Relaxed structures from a DFT study of 2H-MoS2 (P63/mmc) with V on 4.17% of the Mo sites (7.7×10²⁰ cm⁻³); bulk layered crystal, periodic array of neutral dopants, at the undoped r2SCAN+rVV10 lattice

They can include metastable forms, forms that only their symmetry keeps from distorting, and reference structures, such as a clean host or a free molecule. Many lattices were held, and may come from another functional.

A doped cell (23 Mo, 48 S and 1 V atoms), relaxed in r2SCAN+rVV10 on the undoped crystal's lattice:
72
Lattice="0 10.9923 0 -9.5196 5.4962 0 0 0 12.4361" pbc="T T T"
S -1.543 0.931 1.585
S -6.338 3.661 1.554
S -3.162 3.656 1.554
S -7.962 6.428 1.585
S -4.754 6.404 1.553
S -1.577 6.405 1.554
S -9.512 9.113 1.586
S -6.343 9.152 1.554
S -3.166 9.157 1.554
S -7.928 11.901 1.554
S -4.75 11.901 1.554
S -9.512 14.655 1.553
Mo -4.75 4.573 3.108
Mo -1.579 4.575 3.109
V -9.512 7.322 3.108
Mo -6.338 7.322 3.108
Mo -3.166 7.322 3.108
Mo -7.925 10.071 3.108
Mo -4.755 10.069 3.108
Mo -1.58 10.07 3.108
Mo -9.513 12.822 3.108
Mo -6.339 12.819 3.108
Mo -3.166 12.818 3.108
Mo -7.926 15.566 3.107
S -1.543 0.931 4.631
S -7.961 6.427 4.631
S -9.512 9.113 4.631
S -6.339 3.661 4.663
S -3.162 3.656 4.662
S -4.755 6.405 4.663
S -1.577 6.406 4.662
S -6.343 9.152 4.662
S -3.166 9.157 4.662
S -7.928 11.902 4.662
S -4.751 11.901 4.662
S -9.512 14.655 4.662
S -3.172 1.832 7.767
S 0 1.832 7.767
S -7.933 4.581 7.767
S -4.76 4.58 7.768
S -1.586 4.58 7.767
S -6.347 7.328 7.767
S -3.173 7.328 7.768
S 0 7.328 7.768
S -7.934 10.076 7.767
S -4.76 10.077 7.768
S -1.587 10.077 7.767
S -6.347 12.825 7.768
Mo -1.586 0.917 9.325
Mo -6.347 3.665 9.325
Mo -3.173 3.664 9.325
Mo 0 3.664 9.325
Mo -7.934 6.413 9.325
Mo -4.76 6.413 9.325
Mo -1.587 6.412 9.325
Mo -6.347 9.16 9.325
Mo -3.173 9.161 9.325
Mo 0 9.161 9.325
Mo -7.933 11.908 9.325
Mo -4.759 11.909 9.325
S -3.172 1.832 10.883
S 0 1.832 10.883
S -7.933 4.581 10.883
S -4.76 4.58 10.883
S -1.586 4.58 10.883
S -6.347 7.328 10.883
S -3.173 7.328 10.883
S 0 7.328 10.883
S -7.934 10.076 10.883
S -4.76 10.077 10.883
S -1.587 10.077 10.883
S -6.347 12.825 10.883
